Relaxed structures: MgZn2O3

In MgZn2O3, one Mg atom in 5 was replaced by Cu, Y or La. All runs used one cell of 30 atoms, in which the atoms and the lattice relaxed.

Cu substituting for Mg in MgZn2O3 (I-4m2), 1 in 5, spin-polarized, relaxed in PBEsol (VASP):
{"group": "I-4", "cell": {"a": 7.274, "c": 13.388}, "sites": [["Cu", "2c", 0, 0.5, 0.25], ["Mg", "8g", 0.0994, 0.2003, 0.748], ["O", "2a", 0, 0, 0], ["O", "4e", 0, 0, 0.3337], ["O", "8g", 0.0985, 0.7003, 0.8325], ["O", "8g", 0.1011, 0.6999, 0.4999], ["O", "8g", 0.1016, 0.7032, 0.1687], ["Zn", "4f", 0, 0.5, 0.5834], ["Zn", "8g", 0.0993, 0.2017, 0.4161], ["Zn", "8g", 0.0997, 0.2001, 0.0847]]}

Y substituting for Mg in MgZn2O3 (I-4m2), 1 in 5, relaxed in PBEsol (VASP):
{"group": "I-4", "cell": {"a": 7.372, "c": 13.568}, "sites": [["Mg", "8g", 0.0881, 0.2032, 0.7501], ["O", "2a", 0, 0, 0], ["O", "4e", 0, 0, 0.3319], ["O", "8g", 0.0963, 0.6977, 0.4971], ["O", "8g", 0.1056, 0.696, 0.8329], ["O", "8g", 0.1075, 0.716, 0.163], ["Y", "2c", 0, 0.5, 0.25], ["Zn", "4f", 0, 0.5, 0.5823], ["Zn", "8g", 0.104, 0.1918, 0.4196], ["Zn", "8g", 0.1059, 0.1952, 0.0808]]}

La substituting for Mg in MgZn2O3 (I-4m2), 1 in 5, relaxed in PBEsol (VASP) (doubtful):
{"group": "I-4", "cell": {"a": 7.4, "c": 13.62}, "sites": [["La", "2c", 0, 0.5, 0.25], ["Mg", "8g", 0.0822, 0.204, 0.7505], ["O", "2a", 0, 0, 0], ["O", "4e", 0, 0, 0.3323], ["O", "8g", 0.0937, 0.6964, 0.4951], ["O", "8g", 0.1094, 0.6938, 0.8334], ["O", "8g", 0.1134, 0.7287, 0.1584], ["Zn", "4f", 0, 0.5, 0.5816], ["Zn", "8g", 0.1067, 0.1935, 0.0798], ["Zn", "8g", 0.1076, 0.1892, 0.4207]]}
